Relaxed structures from a DFT study of interstitial N in ZrO2 (P42/nmc)

They can include metastable forms and reference structures, such as a clean host or a free molecule. Learned potentials proposed many of the starting structures, and made any amorphous part.

A periodic cell (NO40Zr20, charge +2, net moment 1 μB), relaxed in DD-RSH-CAM:
61
Lattice="3.6008 7.2017 -5.2272 3.6008 7.2017 5.2272 7.2017 -3.6008 -5.2272" pbc="T T T"
O 9.897 2.651 -8.077
O 8.091 4.427 -7.567
Zr 6.301 4.382 -6.529
Zr 9.882 4.58 -6.481
O 6.297 2.638 -5.467
O 9.912 2.761 -5.463
O 6.229 6.19 -5.539
O 13.772 10.008 -5.468
O 9.933 6.34 -5.416
O 8.094 4.516 -4.951
O 8.072 8.068 -4.984
O 4.458 4.396 -4.941
O 11.835 8.147 -4.882
O 8.095 0.934 -4.844
Zr 4.449 2.571 -3.946
Zr 8.001 2.746 -3.899
Zr 4.494 6.115 -3.899
Zr 8.092 6.323 -3.894
Zr 11.723 6.305 -3.933
Zr 8.119 9.875 -3.86
Zr 11.664 9.891 -3.841
Zr 7.976 -0.717 -3.598
O 2.679 2.557 -2.949
O 9.788 2.619 -2.856
O 6.276 6.336 -2.923
O 6.306 9.985 -2.892
O 6.178 -0.928 -2.757
O 6.234 2.692 -2.833
O 9.909 6.25 -2.821
O 9.885 9.866 -2.832
O 4.522 0.863 -2.411
O 8.024 4.491 -2.362
O 4.475 4.558 -2.37
O 8.098 8.077 -2.351
O 11.692 8.09 -2.27
O 4.45 8.173 -2.328
O 8.122 11.712 -2.33
O 8.03 0.826 -2.205
Zr 2.737 0.599 -1.545
Zr 9.787 4.472 -1.396
Zr 6.243 4.451 -1.272
Zr 2.699 4.705 -1.335
Zr 9.883 8 -1.254
Zr 6.264 8.06 -1.323
Zr 6.35 11.71 -1.258
Zr 6.2 0.92 -1.231
N 1.571 2.257 -0.443
O 2.799 2.709 -0.387
O 6.283 6.253 -0.309
O 6.304 9.858 -0.315
O 6.247 2.677 -0.198
O 9.846 6.189 -0.174
O 8.07 4.402 0.235
O 8.105 8.02 0.231
O 4.421 4.46 0.264
O 4.5 8.092 0.294
O 1.468 1.178 0.355
Zr 8.104 6.205 1.221
Zr 4.4 6.287 1.321
O 6.314 6.279 2.276
O 4.429 7.874 2.891

A periodic cell (NO40Zr20, charge +1), relaxed in DD-RSH-CAM:
61
Lattice="3.6008 7.2017 -5.2272 3.6008 7.2017 5.2272 7.2017 -3.6008 -5.2272" pbc="T T T"
O 9.893 2.646 -8.096
O 8.085 4.428 -7.561
Zr 6.292 4.424 -6.531
Zr 9.881 4.556 -6.494
O 6.286 2.659 -5.482
O 9.95 2.733 -5.487
O 6.287 6.202 -5.529
O 9.954 6.328 -5.458
O 13.74 10.014 -5.486
O 8.101 0.946 -4.886
O 4.465 4.427 -4.93
O 8.131 4.499 -4.943
O 8.131 8.059 -4.941
O 11.843 8.144 -4.898
Zr 4.442 2.601 -3.932
Zr 8.002 2.723 -3.905
Zr 4.492 6.157 -3.908
Zr 8.066 6.31 -3.905
Zr 11.704 6.316 -3.944
Zr 8.099 9.87 -3.874
Zr 11.66 9.899 -3.857
Zr 8.012 -0.779 -3.701
O 2.654 2.576 -2.93
O 9.779 2.595 -2.877
O 6.236 2.696 -2.853
O 6.27 6.308 -2.907
O 9.904 6.25 -2.855
O 9.881 9.864 -2.852
O 6.309 9.978 -2.871
O 6.19 -0.938 -2.815
O 4.503 0.891 -2.386
O 4.459 4.54 -2.356
O 8.023 4.484 -2.352
O 4.454 8.146 -2.287
O 8.089 8.068 -2.328
O 11.681 8.09 -2.286
O 8.117 11.72 -2.319
O 8.03 0.825 -2.243
Zr 2.682 0.717 -1.479
Zr 9.783 4.492 -1.4
Zr 6.207 0.91 -1.274
Zr 6.232 4.46 -1.261
Zr 2.68 4.646 -1.323
Zr 9.877 8.025 -1.261
Zr 6.26 8.076 -1.307
Zr 6.319 11.718 -1.283
N 1.555 2.195 -0.425
O 2.871 2.681 -0.335
O 6.29 6.271 -0.3
O 6.314 9.874 -0.3
O 6.277 2.667 -0.23
O 9.823 6.207 -0.22
O 8.053 4.421 0.254
O 4.483 4.459 0.277
O 8.104 8.047 0.259
O 4.517 8.101 0.309
O 1.45 1.094 0.479
Zr 8.083 6.231 1.247
Zr 4.42 6.294 1.337
O 6.31 6.296 2.297
O 4.396 7.832 2.883

A periodic cell (NO40Zr20, net moment 1 μB), relaxed in DD-RSH-CAM:
61
Lattice="3.6008 7.2017 -5.2272 3.6008 7.2017 5.2272 7.2017 -3.6008 -5.2272" pbc="T T T"
O 9.877 2.698 -8.176
O 8.115 4.564 -7.566
Zr 9.92 4.49 -6.579
Zr 6.319 4.491 -6.549
O 9.857 2.704 -5.558
O 6.098 6.25 -5.578
O 13.465 9.896 -5.558
O 6.229 2.717 -5.505
O 9.962 6.232 -5.545
O 8.022 0.937 -4.967
O 4.375 4.474 -4.951
O 8.032 4.487 -4.961
O 11.673 8.095 -4.981
N 7.501 8.097 -4.538
O 8.84 8.101 -4.486
Zr 8.109 -0.878 -3.956
Zr 4.487 6.293 -3.98
Zr 11.656 6.28 -3.962
Zr 11.683 9.905 -3.969
Zr 4.461 2.73 -3.893
Zr 8.069 2.681 -3.92
Zr 8.104 6.152 -3.821
Zr 8.121 10.057 -3.835
O 6.31 -0.83 -2.906
O 2.637 2.637 -2.927
O 6.269 2.661 -2.901
O 9.874 2.695 -2.948
O 6.245 6.215 -2.896
O 9.901 6.209 -2.855
O 6.284 9.973 -2.896
O 9.927 10.004 -2.865
O 8.114 0.932 -2.369
O 4.499 8.103 -2.383
O 11.649 8.108 -2.378
O 8.092 11.695 -2.358
O 4.439 4.447 -2.347
O 8.064 4.506 -2.348
O 8.077 8.087 -2.125
O 4.465 0.902 -1.991
Zr 2.631 4.516 -1.351
Zr 2.547 0.903 -1.332
Zr 6.378 0.898 -1.312
Zr 6.232 4.518 -1.331
Zr 9.862 4.52 -1.295
Zr 6.251 8.088 -1.281
Zr 9.901 8.115 -1.261
Zr 6.294 11.68 -1.312
O 2.512 2.762 -0.354
O 6.369 2.765 -0.317
O 6.293 6.284 -0.292
O 9.883 6.317 -0.277
O 6.238 9.884 -0.299
O 0.844 0.909 0.244
O 4.501 8.07 0.25
O 4.477 4.518 0.254
O 8.15 4.517 0.279
O 8.065 8.101 0.477
Zr 4.479 6.321 1.301
Zr 8.102 6.267 1.336
O 6.28 6.329 2.304
O 4.43 8.051 2.84

A periodic cell (NO40Zr20, charge -1), relaxed in DD-RSH-CAM:
61
Lattice="3.6008 7.2017 -5.2272 3.6008 7.2017 5.2272 7.2017 -3.6008 -5.2272" pbc="T T T"
O 9.869 2.699 -8.164
O 8.109 4.566 -7.55
Zr 6.305 4.496 -6.56
Zr 9.91 4.488 -6.57
O 5.995 6.231 -5.597
O 10.037 6.222 -5.565
O 13.464 9.901 -5.558
O 6.223 2.74 -5.511
O 9.854 2.707 -5.54
O 7.994 0.976 -4.936
O 4.325 4.457 -4.907
O 8.029 4.553 -4.947
O 11.715 8.078 -4.949
N 7.448 8.091 -4.69
O 8.898 8.107 -4.611
Zr 8.1 -0.859 -3.961
Zr 4.469 6.305 -3.981
Zr 11.678 9.898 -3.973
Zr 4.46 2.706 -3.888
Zr 8.073 2.749 -3.914
Zr 11.658 6.243 -3.945
Zr 8.079 6.296 -3.816
Zr 8.077 9.906 -3.824
O 6.311 -0.841 -2.911
O 2.651 2.628 -2.916
O 6.277 2.687 -2.915
O 9.874 2.707 -2.946
O 6.227 6.237 -2.883
O 9.904 6.248 -2.859
O 6.254 9.941 -2.868
O 9.925 9.977 -2.874
O 4.485 8.084 -2.359
O 11.663 8.112 -2.352
O 8.127 0.933 -2.347
O 4.443 4.441 -2.317
O 8.07 4.513 -2.327
O 8.076 11.691 -2.328
O 8.084 8.101 -2.166
O 4.499 0.902 -2.123
Zr 2.625 0.904 -1.322
Zr 6.386 0.891 -1.312
Zr 2.641 4.521 -1.334
Zr 6.248 4.507 -1.328
Zr 9.879 4.528 -1.3
Zr 6.239 8.072 -1.284
Zr 9.915 8.13 -1.264
Zr 6.293 11.668 -1.284
O 2.441 2.785 -0.352
O 6.46 2.762 -0.35
O 6.298 6.268 -0.288
O 9.888 6.336 -0.286
O 6.237 9.855 -0.294
O 0.809 0.921 0.28
O 4.471 4.459 0.285
O 8.172 4.531 0.308
O 4.518 8.032 0.274
O 8.073 8.099 0.419
Zr 4.48 6.269 1.319
Zr 8.111 6.286 1.333
O 6.289 6.322 2.306
O 4.429 8.068 2.863

A periodic cell (NO40Zr20, charge -3), relaxed in DD-RSH-CAM:
61
Lattice="3.6008 7.2017 -5.2272 3.6008 7.2017 5.2272 7.2017 -3.6008 -5.2272" pbc="T T T"
O 10.008 2.611 -8.073
O 8.252 4.387 -7.609
Zr 6.458 4.514 -6.664
Zr 9.919 4.344 -6.417
O 10.309 6.251 -5.845
O 9.79 2.551 -5.47
O 6.42 2.848 -5.47
O 6.196 6.194 -5.472
O 13.427 10.022 -5.496
O 8.425 7.855 -5.128
O 8.015 0.796 -5.005
O 8.197 4.603 -5.006
O 11.864 8.093 -4.905
O 4.241 4.548 -4.671
Zr 11.635 6.184 -4.104
Zr 4.522 6.593 -4.028
Zr 8.085 9.607 -4.028
Zr 11.705 9.899 -3.956
Zr 8.104 2.7 -3.895
N 6.304 8.101 -3.927
Zr 8.397 -0.921 -3.824
Zr 7.811 6.319 -3.821
Zr 4.388 2.771 -3.749
O 6.351 -0.638 -3.181
O 9.858 6.039 -3.181
O 6.296 2.542 -2.944
O 2.522 2.808 -2.898
O 9.912 2.858 -2.945
O 9.8 9.994 -2.845
O 6.058 5.98 -2.722
O 6.547 10.224 -2.725
O 8.225 0.979 -2.355
O 7.983 4.424 -2.357
O 8.209 7.993 -2.379
O 4.399 8.211 -2.379
O 11.556 8.222 -2.378
O 4.371 0.99 -2.323
O 4.455 4.097 -2.007
O 8.153 12.106 -2.007
Zr 6.304 8.099 -1.556
Zr 6.299 0.858 -1.495
Zr 9.909 4.541 -1.495
Zr 2.548 4.485 -1.437
Zr 9.888 8.256 -1.187
Zr 2.702 0.898 -1.068
Zr 6.263 4.505 -1.129
Zr 6.344 11.697 -1.128
O 9.503 6.35 -0.617
O 6.382 2.579 -0.268
O 6.394 6.432 -0.299
O 6.216 9.768 -0.301
O 2.812 2.804 -0.246
O 0.581 1.142 0.098
O 7.947 4.507 0.32
O 4.399 7.92 0.271
O 8.21 8.281 0.275
O 4.766 4.453 0.557
Zr 8.175 6.414 1.124
Zr 4.617 6.23 1.478
O 6.483 6.197 2.331
O 4.635 8.014 2.901

A periodic cell (NO40Zr20, net moment 1 μB), relaxed in DD-RSH-CAM:
61
Lattice="3.6008 7.2017 -5.2272 3.6008 7.2017 5.2272 7.2017 -3.6008 -5.2272" pbc="T T T"
O 9.894 2.696 -8.1
O 8.073 4.494 -7.505
Zr 6.266 4.484 -6.535
Zr 9.882 4.519 -6.531
O 6.223 2.741 -5.488
O 9.873 2.719 -5.477
O 6.232 6.288 -5.489
O 9.902 6.266 -5.474
O 13.379 9.87 -5.507
O 4.427 4.519 -4.953
O 7.909 0.966 -4.871
O 8.058 4.506 -4.895
O 8.161 8.032 -4.907
O 11.636 8.082 -4.928
Zr 4.497 2.716 -3.972
Zr 7.948 -0.897 -3.901
Zr 8.027 2.717 -3.87
Zr 4.519 6.291 -3.904
Zr 8.123 6.29 -3.869
Zr 11.658 6.286 -3.95
Zr 8.19 9.902 -3.907
Zr 11.698 9.879 -3.915
O 6.27 9.904 -3.243
O 2.678 2.686 -3.104
O 9.837 2.645 -2.883
O 6.315 6.366 -2.89
O 9.92 9.937 -2.853
O 6.229 -0.955 -2.84
O 6.241 2.707 -2.848
O 9.905 6.302 -2.842
O 4.502 0.808 -2.371
O 4.531 4.599 -2.361
O 8.037 0.834 -2.301
O 8.077 4.5 -2.276
O 4.483 8.129 -2.306
O 8.115 8.169 -2.319
O 11.681 8.173 -2.333
O 8.071 11.668 -2.326
Zr 2.699 0.75 -1.412
Zr 2.72 4.656 -1.395
Zr 6.255 0.877 -1.265
Zr 6.285 4.503 -1.251
Zr 6.306 8.068 -1.339
Zr 9.911 8.123 -1.27
Zr 6.26 11.731 -1.336
Zr 9.883 4.49 -1.241
N 2.102 2.698 -0.689
O 3.438 2.699 -0.739
O 6.264 9.901 -0.479
O 6.348 6.322 -0.281
O 6.275 2.691 -0.248
O 9.841 6.311 -0.246
O 8.063 4.495 0.335
O 4.565 4.564 0.317
O 4.493 8.084 0.29
O 8.083 8.121 0.277
O 0.696 0.85 0.351
Zr 4.429 6.318 1.331
Zr 8.059 6.323 1.294
O 6.259 6.303 2.343
O 4.437 8.013 2.896
